Relaxed structures: Pd2NiPtGe4

Biaxial strain was applied to Pd2NiPtGe4 in the (100) plane. Positive strain is tensile. Indices refer to the conventional cell of the ordered crystal (Pm). The atoms and the rest of the lattice relaxed, so that the only stress is the imposed one.

Pd2NiPtGe4 (Pm), relaxed in PBEsol:
{"group": "Pm", "cell": {"a": 5.617, "b": 3.578, "c": 6.079, "beta": 90.09}, "sites": [["Ge", "1a", 0.3255, 0, 0.3464], ["Ge", "1a", 0.8019, 0, 0.6574], ["Ge", "1b", 0.1907, 0.5, 0.826], ["Ge", "1b", 0.6772, 0.5, 0.1753], ["Ni", "1b", 0.5048, 0.5, 0.5589], ["Pd", "1a", 0.4945, 0, 0.9353], ["Pd", "1a", 0.9984, 0, 0.0589], ["Pt", "1b", 0.0069, 0.5, 0.4418]]}

Pd2NiPtGe4 (Pm), -3% biaxial strain in the (100) plane, relaxed in PBEsol:
{"group": "Pm", "cell": {"a": 5.824, "b": 3.471, "c": 5.897, "beta": 90.05}, "sites": [["Ge", "1a", 0.3251, 0, 0.345], ["Ge", "1a", 0.8024, 0, 0.6614], ["Ge", "1b", 0.1923, 0.5, 0.8239], ["Ge", "1b", 0.6772, 0.5, 0.1785], ["Ni", "1b", 0.5067, 0.5, 0.5613], ["Pd", "1a", 0.4917, 0, 0.933], ["Pd", "1a", 0.9965, 0, 0.0572], ["Pt", "1b", 0.008, 0.5, 0.4397]]}

Pd2NiPtGe4 (Pm), -1.5% biaxial strain in the (100) plane, relaxed in PBEsol:
{"group": "Pm", "cell": {"a": 5.71, "b": 3.525, "c": 5.988, "beta": 90.08}, "sites": [["Ge", "1a", 0.3257, 0, 0.3457], ["Ge", "1a", 0.8025, 0, 0.6593], ["Ge", "1b", 0.1911, 0.5, 0.825], ["Ge", "1b", 0.6767, 0.5, 0.177], ["Ni", "1b", 0.5058, 0.5, 0.5604], ["Pd", "1a", 0.4931, 0, 0.934], ["Pd", "1a", 0.9975, 0, 0.0582], ["Pt", "1b", 0.0076, 0.5, 0.4404]]}

Pd2NiPtGe4 (Pm), +1.5% biaxial strain in the (100) plane, relaxed in PBEsol:
{"group": "Pm", "cell": {"a": 5.53, "b": 3.632, "c": 6.17, "beta": 90.04}, "sites": [["Ge", "1a", 0.3249, 0, 0.3469], ["Ge", "1a", 0.8004, 0, 0.6556], ["Ge", "1b", 0.1911, 0.5, 0.8271], ["Ge", "1b", 0.6785, 0.5, 0.1734], ["Ni", "1b", 0.504, 0.5, 0.5565], ["Pd", "1a", 0.4957, 0, 0.9371], ["Pd", "1a", 0.9994, 0, 0.0594], ["Pt", "1b", 0.0059, 0.5, 0.444]]}

Pd2NiPtGe4 (Pm), +3% biaxial strain in the (100) plane, relaxed in PBEsol:
{"group": "Pm", "cell": {"a": 5.438, "b": 3.686, "c": 6.262, "beta": 90.07}, "sites": [["Ge", "1a", 0.3244, 0, 0.653], ["Ge", "1a", 0.7975, 0, 0.3465], ["Ge", "1b", 0.1924, 0.5, 0.1716], ["Ge", "1b", 0.6806, 0.5, 0.8283], ["Ni", "1b", 0.5033, 0.5, 0.4473], ["Pd", "1a", 0.0001, 0, 0.9401], ["Pd", "1a", 0.4968, 0, 0.0604], ["Pt", "1b", 0.005, 0.5, 0.5528]]}

Pd2NiPtGe4 (Pm), +3% biaxial strain in the (100) plane, other dimensions held, relaxed in PBEsol:
{"group": "Pm", "cell": {"a": 5.617, "b": 3.686, "c": 6.262, "beta": 90.09}, "sites": [["Ge", "1a", 0.3199, 0, 0.3471], ["Ge", "1a", 0.7975, 0, 0.6549], ["Ge", "1b", 0.1949, 0.5, 0.8273], ["Ge", "1b", 0.6828, 0.5, 0.1731], ["Ni", "1b", 0.501, 0.5, 0.5534], ["Pd", "1a", 0.0023, 0, 0.0579], ["Pd", "1a", 0.4987, 0, 0.9394], ["Pt", "1b", 0.003, 0.5, 0.4469]]}
